Relaxed structures: W2Mo3

In W2Mo3, every Mo atom was replaced by Nb or Ta. Each began in the structure of W2Mo3, and the atoms and the lattice relaxed within its symmetry.

W2Mo3 (Fmmm), relaxed in r2SCAN:
{"group": "Fmmm", "cell": {"a": 3.157, "b": 4.466, "c": 22.351}, "sites": [["Mo", "4a", 0, 0, 0], ["Mo", "8i", 0, 0, 0.4003], ["W", "8i", 0, 0, 0.1998]]}

W2Nb3 (Fmmm), relaxed in r2SCAN:
{"group": "Fmmm", "cell": {"a": 3.224, "b": 4.563, "c": 23.173}, "sites": [["Nb", "4a", 0, 0, 0], ["Nb", "8i", 0, 0, 0.3953], ["W", "8i", 0, 0, 0.2033]]}

W2Ta3 (Fmmm), relaxed in r2SCAN:
{"group": "Fmmm", "cell": {"a": 3.226, "b": 4.632, "c": 22.846}, "sites": [["Ta", "4a", 0, 0, 0], ["Ta", "8i", 0, 0, 0.396], ["W", "8i", 0, 0, 0.2029]]}

W2Ta3 (Fmmm), relaxed in PBEsol:
{"group": "Fmmm", "cell": {"a": 3.214, "b": 4.596, "c": 22.693}, "sites": [["Ta", "4a", 0, 0, 0], ["Ta", "8i", 0, 0, 0.3963], ["W", "8i", 0, 0, 0.2027]]}

W2Ta3 (Fmmm), held on the lattice of W2Mo3, relaxed in r2SCAN:
{"group": "Fmmm", "cell": {"a": 3.157, "b": 4.466, "c": 22.352}, "sites": [["Ta", "4a", 0, 0, 0], ["Ta", "8i", 0, 0, 0.397], ["W", "8i", 0, 0, 0.2023]]}

W2Ta3 (Fmmm), held on the lattice of W2Mo3, relaxed in PBEsol:
{"group": "Fmmm", "cell": {"a": 3.138, "b": 4.439, "c": 22.224}, "sites": [["Ta", "4a", 0, 0, 0], ["Ta", "8i", 0, 0, 0.3972], ["W", "8i", 0, 0, 0.2022]]}
